Crystal record: Au2ZnGeS4 (I-4)

This crystal was derived from Cu2ZnGeS4 (I-4) by replacing Cu by Au.

How was it computed?
Our DFT code relaxed the cell in r2SCAN, with our DFT code's soft PAW datasets, plane waves to 500 eV, Gaussian smearing of 0.02 eV. A copy was also relaxed with the hybrid HSE06 (our DFT code) and PBEsol (our DFT code).

Computing times, on virtual CPUs of a shared AMD EPYC server
Method | k-points | One run
r2SCAN (our DFT code) | 7×7×7 | 97 s on 1 CPU
PBEsol (our DFT code) | 7×7×7 | 57 s on 1 CPU
OFR2 (VASP) | 7×7×7 | not given
mBJ (VASP) | 7×7×7 | not given
HSE06 (our DFT code) | 3×3×3 | 54 s on 1 CPU
One run is the wall time to compute the 8-atom cell from scratch, at fixed geometry with those k-points, plus any analysis of its bands, orbitals and charges, which differs between methods. Semilocal runs correct the energies, forces and stresses of HSE06 (our DFT code) for a coarse k-mesh, and a single run's time leaves them out.

A machine-learned potential finds that this structure, once disturbed, distorts and gains at least 47 meV per atom. The formation energy's elemental references include the S8 molecule. The HSE06 k-mesh is coarse, which can put its gap about 0.05 eV off.

Where are the atoms?
The crystal is tetragonal (I-4). Its primitive cell in fractional coordinates:
a, b, c = 6.642, 6.642, 6.642 Å; α, β, γ = 129.79°, 129.79°, 73.75°
S 0.6304 0.1543 0.04
S 0.8457 0.8858 0.4762
S 0.1142 0.5904 0.96
S 0.4096 0.3696 0.5238
Au 0 0 0
Au 0.25 0.75 0.5
Zn 0.5 0.5 0
Ge 0.75 0.25 0.5

What does the calculation predict?
Property | r2SCAN | HSE06 | PBEsol
Band gap (eV) | 0.31 | 0.99 | 0.00
Formation energy (eV/atom) | −0.319 | −0.314 | −0.258
Volume per atom (Å³) | 21.10 | 21.29 | 20.66
Harmonic-mean electron mass (m_e) | 0.074 | 0.125 | n/a
Harmonic-mean hole mass (m_e) | 0.19 | 0.40 | n/a

In r2SCAN the gap is direct; the valence edge is mainly S p and Au d; the conduction edge is mainly Au s and S s. mBJ in the program VASP disagrees on the harmonic-mean hole mass, giving 0.64 m_e.

What is known of its stability?
At 0 K, r2SCAN finds it unstable, with imaginary vibration at the zone centre (down to 41i cm⁻¹).